Relaxed structures: In4P3As

Films of In4P3As with (010) faces were cut to different thicknesses. Each has the bulk's composition, and bare surfaces. Indices refer to the conventional cell of the ordered crystal (Cm). On the hexagonal axes of the simpler crystal in which P and As aren't told apart, (010) is of the type {11-20}. The in-plane lattice was held at the bulk's, and all atoms relaxed.

In4P3As (Cm), relaxed in r2SCAN (VASP):
{"group": "Cm", "cell": {"a": 15.605, "b": 4.204, "c": 7.277, "beta": 117.79}, "sites": [["As", "2a", 0.4369, 0, 0.1044], ["In", "2a", 0.0002, 0.5, 0.8283], ["In", "2a", 0.0035, 0, 0.3422], ["In", "2a", 0.2464, 0, 0.9141], ["In", "2a", 0.2504, 0.5, 0.416], ["P", "2a", 0.186, 0.5, 0.0196], ["P", "2a", 0.1892, 0, 0.522], ["P", "2a", 0.4373, 0.5, 0.6034]]}

The (010) surface of In4P3As (Cm), 4.2 Å film, relaxed in r2SCAN (VASP):
16
Lattice="13.8071 0.0001 0 -0.0009 7.2781 0 0 0 15.0942" pbc="T T F"
As 12.826 6.11 6.094
P 2.495 1.157 6.347
P 9.33 1.157 6.312
P 5.915 6.13 6.378
In 0.134 0.926 7.148
In 10.458 6.36 7.133
In 3.579 6.365 7.239
In 7.034 0.906 7.272
In 0.13 4.545 7.823
In 10.483 2.726 7.855
In 7.037 4.565 7.947
In 3.555 2.721 7.961
P 12.819 2.491 8.717
P 9.398 4.796 8.747
P 2.426 4.796 8.782
As 5.923 2.471 9

The (010) surface of In4P3As (Cm), 4.2 Å film, relaxed in PBEsol (GPAW):
16
Lattice="13.7195 0.0001 0 -0.0009 7.2326 0 0 0 15.0942" pbc="T T F"
As 12.744 6.084 6.08
P 2.478 1.14 6.327
P 9.27 1.139 6.293
P 5.877 6.103 6.36
In 10.394 6.312 7.15
In 0.134 0.928 7.162
In 6.992 0.907 7.287
In 3.557 6.318 7.254
In 10.417 2.702 7.84
In 0.131 4.524 7.807
In 3.534 2.695 7.944
In 6.993 4.544 7.932
P 12.737 2.486 8.734
P 2.41 4.756 8.801
P 9.338 4.756 8.767
As 5.885 2.467 9.014

The (010) surface of In4P3As (Cm), 6.3 Å film, relaxed in r2SCAN (VASP):
24
Lattice="13.8071 0.0001 0 -0.0009 7.2781 0 0 0 17.1885" pbc="T T F"
As 12.935 5.835 6.199
P 2.538 1.376 6.322
P 9.482 1.351 6.319
P 6.001 5.939 6.311
In 7.089 0.854 6.826
In 10.493 6.4 6.85
In 0.15 0.854 6.851
In 3.615 6.456 6.865
In 3.234 2.401 8.594
As 5.925 2.446 8.594
In 10.202 2.374 8.594
P 12.84 2.392 8.594
P 2.494 4.892 8.594
P 9.384 4.861 8.594
In 13.675 4.868 8.594
In 6.766 4.973 8.594
In 0.15 0.854 10.338
In 10.493 6.4 10.339
In 3.615 6.456 10.324
In 7.089 0.854 10.362
P 2.538 1.376 10.866
P 9.482 1.351 10.869
P 6.001 5.939 10.877
As 12.935 5.835 10.99

The (010) surface of In4P3As (Cm), 6.3 Å film, relaxed in PBEsol (GPAW):
24
Lattice="13.7195 0.0001 0 -0.0009 7.2326 0 0 0 17.1885" pbc="T T F"
As 12.857 5.788 6.197
P 2.524 1.378 6.317
P 9.427 1.353 6.315
P 5.966 5.891 6.307
In 7.047 0.842 6.848
In 0.15 0.842 6.874
In 3.595 6.423 6.888
In 10.429 6.365 6.872
In 10.131 2.344 8.594
In 3.204 2.371 8.594
As 5.881 2.44 8.594
P 12.752 2.385 8.594
P 9.319 4.823 8.594
P 2.473 4.855 8.594
In 13.584 4.852 8.594
In 6.719 4.962 8.594
In 0.15 0.842 10.315
In 7.047 0.842 10.34
In 3.595 6.423 10.301
In 10.429 6.365 10.317
P 2.524 1.378 10.871
P 9.427 1.353 10.874
P 5.966 5.891 10.881
As 12.857 5.788 10.992

The (010) surface of In4P3As (Cm), 8.4 Å film, relaxed in r2SCAN (VASP):
32
Lattice="13.8071 0.0001 0 -0.0009 7.2781 0 0 0 19.2827" pbc="T T F"
As 12.938 5.908 6.133
P 2.55 1.315 6.336
P 9.489 1.311 6.32
P 6.012 5.972 6.315
In 0.18 0.847 6.974
In 7.126 0.835 6.956
In 10.537 6.41 6.964
In 3.658 6.451 7
In 13.74 4.839 8.415
In 3.306 2.42 8.499
In 10.253 2.415 8.489
In 6.821 4.924 8.494
P 12.859 2.425 8.609
P 2.517 4.864 8.621
P 9.407 4.857 8.616
As 5.96 2.431 8.655
As 12.863 6.07 10.628
P 2.504 1.218 10.666
P 9.421 1.225 10.662
P 5.955 6.064 10.673
In 13.725 1.285 10.789
In 3.349 6.054 10.794
In 10.209 6.059 10.784
In 6.837 1.2 10.868
In 3.634 2.771 12.319
In 10.562 2.812 12.282
In 0.222 4.474 12.327
In 7.083 4.486 12.309
P 9.453 4.954 12.947
P 12.916 2.333 12.967
P 2.585 4.95 12.963
As 6.034 2.269 13.15

The (010) surface of In4P3As (Cm), 8.4 Å film, relaxed in PBEsol (GPAW):
32
Lattice="13.7195 0.0001 0 -0.0009 7.2326 0 0 0 19.2827" pbc="T T F"
As 12.859 5.864 6.132
P 2.535 1.315 6.337
P 9.436 1.311 6.321
P 5.976 5.927 6.314
In 0.18 0.832 7.005
In 7.089 0.821 6.985
In 3.64 6.419 7.03
In 10.478 6.376 6.992
In 13.649 4.817 8.419
In 3.278 2.395 8.507
In 10.183 2.391 8.498
In 6.774 4.905 8.5
P 12.773 2.415 8.619
P 2.498 4.829 8.628
P 9.343 4.822 8.623
As 5.919 2.421 8.663
As 12.778 6.037 10.619
P 2.484 1.205 10.66
P 9.358 1.213 10.655
P 5.912 6.031 10.664
In 13.635 1.289 10.783
In 3.323 6.007 10.784
In 10.137 6.012 10.776
In 6.79 1.201 10.864
In 3.618 2.76 12.291
In 10.5 2.803 12.253
In 0.229 4.438 12.298
In 7.04 4.449 12.278
P 9.394 4.931 12.946
P 12.837 2.31 12.969
P 2.575 4.927 12.962
As 6 2.248 13.15

The (010) surface of In4P3As (Cm), 10.5 Å film, relaxed in r2SCAN (VASP):
40
Lattice="13.8071 0.0001 0 -0.0009 7.2781 0 0 0 21.377" pbc="T T F"
As 12.965 5.877 6.161
P 2.568 1.335 6.344
P 9.529 1.32 6.332
P 6.036 5.954 6.317
In 0.201 0.834 6.947
In 7.155 0.828 6.89
In 10.561 6.408 6.947
In 3.682 6.466 6.966
In 3.311 2.415 8.535
In 10.265 2.402 8.535
As 5.964 2.453 8.544
In 13.752 4.84 8.471
In 6.828 4.94 8.531
P 12.868 2.425 8.571
P 9.412 4.841 8.584
P 2.531 4.862 8.578
P 2.513 1.239 10.688
In 6.862 1.206 10.688
P 9.442 1.228 10.688
In 13.74 1.26 10.688
As 12.891 6.028 10.688
In 3.369 6.074 10.688
P 5.968 6.071 10.688
In 10.241 6.057 10.688
In 3.311 2.415 12.842
In 10.265 2.402 12.842
P 12.868 2.425 12.806
As 5.964 2.453 12.833
P 9.412 4.841 12.793
P 2.531 4.862 12.799
In 6.828 4.94 12.846
In 13.752 4.84 12.906
In 0.201 0.834 14.43
In 10.561 6.408 14.43
In 3.682 6.466 14.411
In 7.155 0.828 14.487
P 2.568 1.335 15.033
P 9.529 1.32 15.045
P 6.036 5.954 15.06
As 12.965 5.877 15.216

The (010) surface of In4P3As (Cm), 10.5 Å film, relaxed in PBEsol (GPAW):
40
Lattice="13.7195 0.0001 0 -0.0009 7.2326 0 0 0 21.377" pbc="T T F"
As 12.886 5.832 6.169
P 9.478 1.321 6.34
P 6.002 5.907 6.325
P 2.553 1.336 6.353
In 7.119 0.812 6.926
In 0.203 0.817 6.986
In 3.666 6.437 7.005
In 10.502 6.375 6.985
In 3.285 2.391 8.549
In 10.198 2.378 8.549
In 13.664 4.817 8.481
In 6.783 4.921 8.545
As 5.923 2.443 8.553
P 12.782 2.415 8.583
P 2.514 4.827 8.589
P 9.349 4.805 8.596
P 2.492 1.229 10.688
In 6.813 1.203 10.688
P 9.378 1.217 10.688
In 13.647 1.255 10.688
In 3.342 6.034 10.688
P 5.925 6.037 10.688
In 10.169 6.016 10.688
As 12.806 5.99 10.688
In 3.285 2.391 12.828
As 5.923 2.443 12.824
In 10.198 2.378 12.828
P 12.782 2.415 12.794
P 2.514 4.827 12.788
P 9.349 4.805 12.781
In 6.783 4.921 12.832
In 13.664 4.817 12.896
In 0.203 0.817 14.391
In 3.666 6.437 14.372
In 10.502 6.375 14.392
In 7.119 0.812 14.451
P 2.553 1.336 15.024
P 9.478 1.321 15.037
P 6.002 5.907 15.052
As 12.886 5.832 15.208
